Relaxed structures: SnReS2Se2

In SnReS2Se2, every Re atom was replaced by Nb or W. Each began in the structure of SnReS2Se2, and the atoms and the lattice relaxed within its symmetry.

SnNbS2Se2 (P3m1), unstable to distortion according to a learned potential, relaxed in r2SCAN+D3(BJ) (VASP):
{"group": "P3m1", "cell": {"a": 3.532, "c": 24.738}, "sites": [["Nb", "1a", 0, 0, 0.6379], ["Nb", "1c", "2/3", "1/3", 0.8726], ["S", "1a", 0, 0, 0.8128], ["S", "1a", 0, 0, 0.9331], ["S", "1c", "2/3", "1/3", 0.0497], ["S", "1c", "2/3", "1/3", 0.6958], ["Se", "1a", 0, 0, 0.3057], ["Se", "1a", 0, 0, 0.4471], ["Se", "1c", "2/3", "1/3", 0.1851], ["Se", "1c", "2/3", "1/3", 0.5699], ["Sn", "1a", 0, 0, 0.1136], ["Sn", "1c", "2/3", "1/3", 0.3766]]}

SnNbS2Se2 (P3m1), unstable to distortion according to a learned potential, relaxed in PBE+D3(BJ) (GPAW):
{"group": "P3m1", "cell": {"a": 3.518, "c": 23.707}, "sites": [["Nb", "1a", 0, 0, 0.6365], ["Nb", "1c", "2/3", "1/3", 0.8739], ["S", "1a", 0, 0, 0.8115], ["S", "1a", 0, 0, 0.9368], ["S", "1c", "2/3", "1/3", 0.0489], ["S", "1c", "2/3", "1/3", 0.6969], ["Se", "1a", 0, 0, 0.2972], ["Se", "1a", 0, 0, 0.4489], ["Se", "1c", "2/3", "1/3", 0.1937], ["Se", "1c", "2/3", "1/3", 0.5656], ["Sn", "1a", 0, 0, 0.1161], ["Sn", "1c", "2/3", "1/3", 0.3741]]}

SnWS2Se2 (P3m1), relaxed in r2SCAN+D3(BJ) (VASP):
{"group": "P3m1", "cell": {"a": 3.429, "c": 25.231}, "sites": [["S", "1a", 0, 0, 0.8151], ["S", "1a", 0, 0, 0.9326], ["S", "1c", "2/3", "1/3", 0.0512], ["S", "1c", "2/3", "1/3", 0.6943], ["Se", "1a", 0, 0, 0.3033], ["Se", "1a", 0, 0, 0.4459], ["Se", "1c", "2/3", "1/3", 0.1863], ["Se", "1c", "2/3", "1/3", 0.5715], ["Sn", "1a", 0, 0, 0.1147], ["Sn", "1c", "2/3", "1/3", 0.3747], ["W", "1a", 0, 0, 0.6364], ["W", "1c", "2/3", "1/3", 0.8739]]}

SnWS2Se2 (P3m1), relaxed in PBE+D3(BJ) (GPAW):
{"group": "P3m1", "cell": {"a": 3.397, "c": 24.858}, "sites": [["S", "1a", 0, 0, 0.8139], ["S", "1a", 0, 0, 0.9344], ["S", "1c", "2/3", "1/3", 0.0486], ["S", "1c", "2/3", "1/3", 0.6965], ["Se", "1a", 0, 0, 0.2987], ["Se", "1a", 0, 0, 0.449], ["Se", "1c", "2/3", "1/3", 0.1892], ["Se", "1c", "2/3", "1/3", 0.5704], ["Sn", "1a", 0, 0, 0.1139], ["Sn", "1c", "2/3", "1/3", 0.3742], ["W", "1a", 0, 0, 0.6371], ["W", "1c", "2/3", "1/3", 0.8741]]}
